Relaxed structures: Mg2BiPO6

In Mg2BiPO6, one Bi atom in 4 was replaced by Si or Ge. All runs used one cell of 40 atoms, in which the atoms and the lattice relaxed.

Mg2BiPO6 (Cmcm), relaxed in r2SCAN+D3(BJ):
{"group": "Cmcm", "cell": {"a": 7.77, "b": 11.848, "c": 5.269}, "sites": [["Bi", "4c", 0, 0.0981, 0.75], ["Mg", "8g", 0.1951, 0.4044, 0.75], ["O", "8e", 0.1711, 0, 0], ["O", "8f", 0, 0.3774, 0.0077], ["O", "8g", 0.1629, 0.2312, 0.25], ["P", "4c", 0, 0.3026, 0.25]]}

Mg2BiPO6 (Cmcm), relaxed in LC-ωPBE:
{"group": "Cmcm", "cell": {"a": 7.81, "b": 11.926, "c": 5.269}, "sites": [["Bi", "4c", 0, 0.0953, 0.75], ["Mg", "8g", 0.1956, 0.4037, 0.75], ["O", "8e", 0.1681, 0, 0], ["O", "8f", 0, 0.3765, 0.0086], ["O", "8g", 0.1612, 0.2309, 0.25], ["P", "4c", 0, 0.302, 0.25]]}

Si substituting for Bi in Mg2BiPO6 (Cmcm), 1 in 4, spin-polarized, relaxed in HSE06:
{"group": "Imm2", "cell": {"a": 7.772, "b": 10.444, "c": 12.008}, "sites": [["Bi", "2a", 0, 0, 0.9033], ["Bi", "4d", 0, 0.2459, 0.0984], ["Mg", "4c", 0.1925, 0.5, 0.5966], ["Mg", "4c", 0.1938, 0, 0.5989], ["Mg", "8e", 0.2009, 0.2437, 0.4006], ["O", "4c", 0.1599, 0, 0.2263], ["O", "4c", 0.1614, 0.5, 0.2308], ["O", "4d", 0, 0.1209, 0.3735], ["O", "4d", 0, 0.1298, 0.6183], ["O", "4d", 0, 0.3712, 0.6231], ["O", "4d", 0, 0.3774, 0.3757], ["O", "8e", 0.1557, 0.3847, 0.0002], ["O", "8e", 0.1632, 0.2443, 0.7654], ["O", "8e", 0.1714, 0.1276, 0.9992], ["P", "2a", 0, 0, 0.2983], ["P", "2b", 0, 0.5, 0.3026], ["P", "4d", 0, 0.2497, 0.6964], ["Si", "2b", 0, 0.5, 0.9582]]}

Si substituting for Bi in Mg2BiPO6 (Cmcm), 1 in 4, spin-polarized, relaxed in PBEsol:
{"group": "Imm2", "cell": {"a": 7.786, "b": 10.462, "c": 11.949}, "sites": [["Bi", "2b", 0, 0.5, 0.0989], ["Bi", "4d", 0, 0.255, 0.8989], ["Mg", "4c", 0.1921, 0, 0.4047], ["Mg", "4c", 0.1936, 0.5, 0.4016], ["Mg", "8e", 0.2009, 0.2565, 0.5983], ["O", "4c", 0.1615, 0.5, 0.7735], ["O", "4c", 0.1629, 0, 0.7681], ["O", "4d", 0, 0.1233, 0.6221], ["O", "4d", 0, 0.1283, 0.3783], ["O", "4d", 0, 0.3705, 0.3843], ["O", "4d", 0, 0.3785, 0.6254], ["O", "8e", 0.1563, 0.1155, 0.9998], ["O", "8e", 0.1649, 0.2567, 0.2355], ["O", "8e", 0.1723, 0.3725, 0.0008], ["P", "2a", 0, 0, 0.696], ["P", "2b", 0, 0.5, 0.7015], ["P", "4d", 0, 0.2506, 0.3047], ["Si", "2a", 0, 0, 0.0423]]}

Si substituting for Bi in Mg2BiPO6 (Cmcm), 1 in 4, spin-polarized, relaxed in r2SCAN:
{"group": "Imm2", "cell": {"a": 7.76, "b": 10.46, "c": 11.947}, "sites": [["Bi", "2a", 0, 0, 0.9017], ["Bi", "4d", 0, 0.2457, 0.1003], ["Mg", "4c", 0.1921, 0.5, 0.5959], ["Mg", "4c", 0.1933, 0, 0.5977], ["Mg", "8e", 0.2006, 0.2435, 0.4017], ["O", "4c", 0.1608, 0, 0.2266], ["O", "4c", 0.1622, 0.5, 0.2308], ["O", "4d", 0, 0.121, 0.3744], ["O", "4d", 0, 0.13, 0.6171], ["O", "4d", 0, 0.3714, 0.6225], ["O", "4d", 0, 0.3773, 0.3765], ["O", "8e", 0.1562, 0.3847, 0.9996], ["O", "8e", 0.1641, 0.244, 0.7653], ["O", "8e", 0.1723, 0.1276, 0.9994], ["P", "2a", 0, 0, 0.2988], ["P", "2b", 0, 0.5, 0.3031], ["P", "4d", 0, 0.2497, 0.696], ["Si", "2b", 0, 0.5, 0.9571]]}

Si substituting for Bi in Mg2BiPO6 (Cmcm), 1 in 4, spin-polarized, relaxed in r2SCAN+D3(BJ):
{"group": "Imm2", "cell": {"a": 7.73, "b": 10.43, "c": 11.857}, "sites": [["Bi", "2a", 0, 0, 0.9005], ["Bi", "4d", 0, 0.2458, 0.1014], ["Mg", "4c", 0.1918, 0.5, 0.5954], ["Mg", "4c", 0.1929, 0, 0.5968], ["Mg", "8e", 0.2002, 0.2436, 0.4025], ["O", "4c", 0.1615, 0, 0.227], ["O", "4c", 0.1629, 0.5, 0.2308], ["O", "4d", 0, 0.1211, 0.3756], ["O", "4d", 0, 0.13, 0.6161], ["O", "4d", 0, 0.3716, 0.6218], ["O", "4d", 0, 0.3771, 0.3773], ["O", "8e", 0.1564, 0.3846, 0.9992], ["O", "8e", 0.1649, 0.2439, 0.7651], ["O", "8e", 0.1722, 0.1275, 0.9996], ["P", "2a", 0, 0, 0.2995], ["P", "2b", 0, 0.5, 0.3034], ["P", "4d", 0, 0.2498, 0.6956], ["Si", "2b", 0, 0.5, 0.956]]}

Si substituting for Bi in Mg2BiPO6 (Cmcm), 1 in 4, spin-polarized, relaxed in LC-ωPBE:
{"group": "Imm2", "cell": {"a": 7.774, "b": 10.43, "c": 11.946}, "sites": [["Bi", "2a", 0, 0, 0.9032], ["Bi", "4d", 0, 0.2459, 0.0982], ["Mg", "4c", 0.1922, 0.5, 0.5955], ["Mg", "4c", 0.1934, 0, 0.5984], ["Mg", "8e", 0.2005, 0.2437, 0.4013], ["O", "4c", 0.1596, 0, 0.226], ["O", "4c", 0.1611, 0.5, 0.2311], ["O", "4d", 0, 0.1207, 0.3738], ["O", "4d", 0, 0.1301, 0.6175], ["O", "4d", 0, 0.3711, 0.6224], ["O", "4d", 0, 0.3777, 0.3768], ["O", "8e", 0.1547, 0.3843, 0.0007], ["O", "8e", 0.163, 0.2442, 0.7653], ["O", "8e", 0.169, 0.1276, 0.9991], ["P", "2a", 0, 0, 0.2982], ["P", "2b", 0, 0.5, 0.3032], ["P", "4d", 0, 0.2497, 0.6961], ["Si", "2b", 0, 0.5, 0.9582]]}

Ge substituting for Bi in Mg2BiPO6 (Cmcm), 1 in 4, spin-polarized, relaxed in HSE06:
{"group": "Imm2", "cell": {"a": 7.794, "b": 10.494, "c": 12.003}, "sites": [["Bi", "2a", 0, 0, 0.9033], ["Bi", "4d", 0, 0.2458, 0.0972], ["Ge", "2b", 0, 0.5, 0.9465], ["Mg", "4c", 0.1932, 0.5, 0.5967], ["Mg", "4c", 0.1936, 0, 0.5989], ["Mg", "8e", 0.1989, 0.2461, 0.4008], ["O", "4c", 0.16, 0, 0.227], ["O", "4c", 0.1612, 0.5, 0.2307], ["O", "4d", 0, 0.1209, 0.3736], ["O", "4d", 0, 0.1296, 0.6204], ["O", "4d", 0, 0.371, 0.6234], ["O", "4d", 0, 0.3781, 0.3755], ["O", "8e", 0.1626, 0.2461, 0.7664], ["O", "8e", 0.1628, 0.3797, 0.0008], ["O", "8e", 0.171, 0.1263, 0.9991], ["P", "2a", 0, 0, 0.2988], ["P", "2b", 0, 0.5, 0.3021], ["P", "4d", 0, 0.2499, 0.697]]}

Ge substituting for Bi in Mg2BiPO6 (Cmcm), 1 in 4, spin-polarized, relaxed in PBEsol:
{"group": "Imm2", "cell": {"a": 7.808, "b": 10.512, "c": 11.945}, "sites": [["Bi", "2b", 0, 0.5, 0.0989], ["Bi", "4d", 0, 0.2548, 0.9004], ["Ge", "2a", 0, 0, 0.055], ["Mg", "4c", 0.1928, 0, 0.4045], ["Mg", "4c", 0.1935, 0.5, 0.4015], ["Mg", "8e", 0.1987, 0.2539, 0.5983], ["O", "4c", 0.1615, 0.5, 0.7727], ["O", "4c", 0.1629, 0, 0.7681], ["O", "4d", 0, 0.1226, 0.6224], ["O", "4d", 0, 0.1285, 0.3783], ["O", "4d", 0, 0.3709, 0.3818], ["O", "4d", 0, 0.3784, 0.6253], ["O", "8e", 0.1638, 0.1207, 0.9989], ["O", "8e", 0.1642, 0.2545, 0.2345], ["O", "8e", 0.1718, 0.3738, 0.001], ["P", "2a", 0, 0, 0.6965], ["P", "2b", 0, 0.5, 0.7008], ["P", "4d", 0, 0.2502, 0.304]]}

Ge substituting for Bi in Mg2BiPO6 (Cmcm), 1 in 4, spin-polarized, relaxed in r2SCAN:
{"group": "Imm2", "cell": {"a": 7.783, "b": 10.508, "c": 11.942}, "sites": [["Bi", "2a", 0, 0, 0.9017], ["Bi", "4d", 0, 0.2457, 0.099], ["Ge", "2b", 0, 0.5, 0.9451], ["Mg", "4c", 0.1927, 0.5, 0.596], ["Mg", "4c", 0.1932, 0, 0.5978], ["Mg", "8e", 0.1985, 0.2461, 0.4018], ["O", "4c", 0.1608, 0, 0.2273], ["O", "4c", 0.1621, 0.5, 0.2307], ["O", "4d", 0, 0.121, 0.3745], ["O", "4d", 0, 0.1296, 0.6193], ["O", "4d", 0, 0.3712, 0.6226], ["O", "4d", 0, 0.3779, 0.3763], ["O", "8e", 0.1635, 0.3797, 0.0005], ["O", "8e", 0.1635, 0.2459, 0.7663], ["O", "8e", 0.1719, 0.1263, 0.9992], ["P", "2a", 0, 0, 0.2994], ["P", "2b", 0, 0.5, 0.3025], ["P", "4d", 0, 0.25, 0.6966]]}

Ge substituting for Bi in Mg2BiPO6 (Cmcm), 1 in 4, spin-polarized, relaxed in r2SCAN+D3(BJ):
{"group": "Imm2", "cell": {"a": 7.752, "b": 10.479, "c": 11.853}, "sites": [["Bi", "2b", 0, 0.5, 0.0994], ["Bi", "4d", 0, 0.2542, 0.8998], ["Ge", "2a", 0, 0, 0.056], ["Mg", "4c", 0.1925, 0, 0.4044], ["Mg", "4c", 0.1928, 0.5, 0.4031], ["Mg", "8e", 0.1981, 0.2538, 0.5975], ["O", "4c", 0.1616, 0.5, 0.7722], ["O", "4c", 0.1628, 0, 0.7692], ["O", "4d", 0, 0.1222, 0.623], ["O", "4d", 0, 0.1286, 0.3781], ["O", "4d", 0, 0.3704, 0.3817], ["O", "4d", 0, 0.3789, 0.6243], ["O", "8e", 0.1635, 0.1203, 0.9999], ["O", "8e", 0.1643, 0.2542, 0.234], ["O", "8e", 0.1718, 0.3737, 0.0007], ["P", "2a", 0, 0, 0.6972], ["P", "2b", 0, 0.5, 0.6999], ["P", "4d", 0, 0.25, 0.3038]]}

Ge substituting for Bi in Mg2BiPO6 (Cmcm), 1 in 4, spin-polarized, relaxed in LC-ωPBE:
{"group": "Imm2", "cell": {"a": 7.794, "b": 10.477, "c": 11.939}, "sites": [["Bi", "2a", 0, 0, 0.9033], ["Bi", "4d", 0, 0.2458, 0.0973], ["Ge", "2b", 0, 0.5, 0.9471], ["Mg", "4c", 0.1929, 0.5, 0.5957], ["Mg", "4c", 0.1933, 0, 0.5983], ["Mg", "8e", 0.1986, 0.246, 0.4015], ["O", "4c", 0.1597, 0, 0.2269], ["O", "4c", 0.161, 0.5, 0.2309], ["O", "4d", 0, 0.1207, 0.3741], ["O", "4d", 0, 0.1299, 0.6194], ["O", "4d", 0, 0.3709, 0.6226], ["O", "4d", 0, 0.3783, 0.3764], ["O", "8e", 0.1611, 0.3797, 0.001], ["O", "8e", 0.1624, 0.2459, 0.7662], ["O", "8e", 0.1687, 0.1263, 0.999], ["P", "2a", 0, 0, 0.299], ["P", "2b", 0, 0.5, 0.3026], ["P", "4d", 0, 0.2499, 0.6966]]}
